Relaxed structures: Mg3Zn2O5

One point defect at a time was put into Mg3Zn2O5: Mg vacancy (site 2 of 2); Zn vacancy; Li interstitial. The perfect cell has 40 atoms. Its lattice was held, and the atoms relaxed.

A neutral Mg vacancy (site 2 of 2) in Mg3Zn2O5 (R-3m), 40-atom cell, spin-polarized, relaxed in PBEsol:
{"group": "R-3m", "cell": {"a": 5.993, "c": 36.632}, "sites": [["Mg", "6c", 0, 0, 0.401], ["Mg", "9e", 0, 0.5, 0], ["Mg", "18h", 0.0065, 0.5033, 0.6029], ["O", "3b", 0, 0, 0.5], ["O", "6c", 0, 0, 0.0992], ["O", "6c", 0, 0, 0.3], ["O", "9d", 0, 0.5, 0.5], ["O", "18h", 0.0023, 0.5011, 0.8999], ["O", "18h", 0.0172, 0.5086, 0.2982], ["Zn", "6c", 0, 0, 0.2014], ["Zn", "18h", 0.0012, 0.5006, 0.7991]]}

A neutral Zn vacancy in Mg3Zn2O5 (R-3m), 40-atom cell, spin-polarized, relaxed in PBEsol:
{"group": "R3m", "cell": {"a": 5.993, "c": 36.632}, "sites": [["Mg", "3a", 0, 0, 0.0009], ["Mg", "3a", 0, 0, 0.3987], ["Mg", "3a", 0, 0, 0.6001], ["Mg", "9b", 0.0009, 0.5005, 0.6006], ["Mg", "9b", 0.0068, 0.5034, 0.4013], ["Mg", "9b", 0.1667, 0.3335, 0.3337], ["O", "3a", 0, 0, 0.0994], ["O", "3a", 0, 0, 0.2999], ["O", "3a", 0, 0, 0.5007], ["O", "3a", 0, 0, 0.7003], ["O", "3a", 0, 0, 0.9004], ["O", "9b", 0.0001, 0.5, 0.9008], ["O", "9b", 0.0005, 0.5002, 0.2999], ["O", "9b", 0.0015, 0.5008, 0.6996], ["O", "9b", 0.0165, 0.5083, 0.0986], ["O", "9b", 0.1769, 0.3538, 0.8352], ["Zn", "3a", 0, 0, 0.2016], ["Zn", "9b", 0.1685, 0.3369, 0.1316], ["Zn", "9b", 0.1704, 0.3407, 0.5316]]}

A neutral Li interstitial in Mg3Zn2O5 (R-3m), 40-atom cell, relaxed in PBEsol:
{"group": "R3m", "cell": {"a": 5.993, "c": 36.632}, "sites": [["Li", "3a", 0, 0, 0.8485], ["Mg", "3a", 0, 0, 0.3991], ["Mg", "3a", 0, 0, 0.6036], ["Mg", "3a", 0, 0, 0.9999], ["Mg", "9b", 0.0008, 0.5004, 0.6012], ["Mg", "9b", 0.0017, 0.5008, 0.0003], ["Mg", "9b", 0.1686, 0.3372, 0.7317], ["O", "3a", 0, 0, 0.0981], ["O", "3a", 0, 0, 0.3009], ["O", "3a", 0, 0, 0.4981], ["O", "3a", 0, 0, 0.6991], ["O", "3a", 0, 0, 0.9001], ["O", "9b", 0.0008, 0.5004, 0.6992], ["O", "9b", 0.0008, 0.5004, 0.9039], ["O", "9b", 0.0025, 0.5013, 0.0967], ["O", "9b", 0.0028, 0.5014, 0.5007], ["O", "9b", 0.1676, 0.3353, 0.6341], ["Zn", "3a", 0, 0, 0.1997], ["Zn", "3a", 0, 0, 0.7906], ["Zn", "9b", 0.0031, 0.5016, 0.7995], ["Zn", "9b", 0.0396, 0.5198, 0.2036]]}
